Trigonal Nb2Mo3Al from first principles

This crystal was built from Nb2V3Al (R-3m) by replacing V by Mo.

r2SCAN: meta-GGA DFT, gave the structure
HSE06: hybrid DFT, relaxed for itself

Computing times, on virtual CPUs of a shared AMD EPYC server
Method | k-points | One run
r2SCAN | 10×10×10 | 49 s on 1 CPU
r2SCAN+SOC | 10×10×10 | 76 s on 2 CPUs
HSE12s | 8×8×8 | 39 s on 6 CPUs
HSE06 | 8×8×8 | 43 s on 6 CPUs
One run is the wall time to compute the 6-atom cell from scratch, at fixed geometry with those k-points, plus any analysis of its bands, orbitals and charges, which differs between methods.

In a related crystal, the Drude plasma energy (mean over directions) still moved with a finer grid through the Fermi surface. The plasma energy is the unscreened one, from the bands' slopes on the Fermi surface, which was sampled on a fine grid of its own, and not on the k-mesh. It is not the plasmon's energy, which is shifted by transitions between bands. Among metals that have been measured, Drude fits to optical data mostly come within 10% of such values for simple and noble metals. They are up to about 40% lower for transition metals and their compounds, and lower still for strongly correlated ones. The mean over directions is a root mean square. The resistivity is only the part that phonons cause in a perfect, ordered crystal, by the Boltzmann equation with harmonic phonons and no thermal expansion. In tests, half of 74 compounds measured 1.1 to 2 times r2SCAN's value, or 1.2 to 2.1 times PBEsol's, in part from their defects. A quarter measured more, carbides often several times as much, and a few about a third less than was computed. The mean over directions is the inverse of the mean conductivity, and is near a polycrystal's value. HSE06 tends to make a metal's bands too wide and its moments too large, so a GGA is often nearer to measurement.

Formation energy (eV/atom): r2SCAN gives −0.123, HSE06 gives −0.132
Volume per atom (Å³): r2SCAN gives 16.68, HSE06 gives 16.46
Resistivity from phonons at 300 K (mean over directions), in μΩ cm: r2SCAN gives 17.4
Drude plasma energy (mean over directions), in eV: r2SCAN gives 4.28

It has no band gap in r2SCAN, and the states at the Fermi level are mainly Nb d and Mo d. It has none in HSE12s or HSE06 either.

At 0 K, r2SCAN finds no imaginary vibration in a supercell of 162 atoms.

The crystal is trigonal (R-3m). Its primitive cell in JSON:
{"lattice_angstrom": [[2.5677, 1.4825, 4.3821], [-2.5677, 1.4825, 4.3821], [0.0, -2.9649, 4.3821]], "species": ["Al", "Mo", "Mo", "Mo", "Nb", "Nb"], "fractional": [[0.0, 0.0, 0.0], [0.0, 0.0, 0.5], [0.5, 0.0, 0.0], [0.0, 0.5, 0.0], [0.3762, 0.3762, 0.3762], [0.6238, 0.6238, 0.6238]]}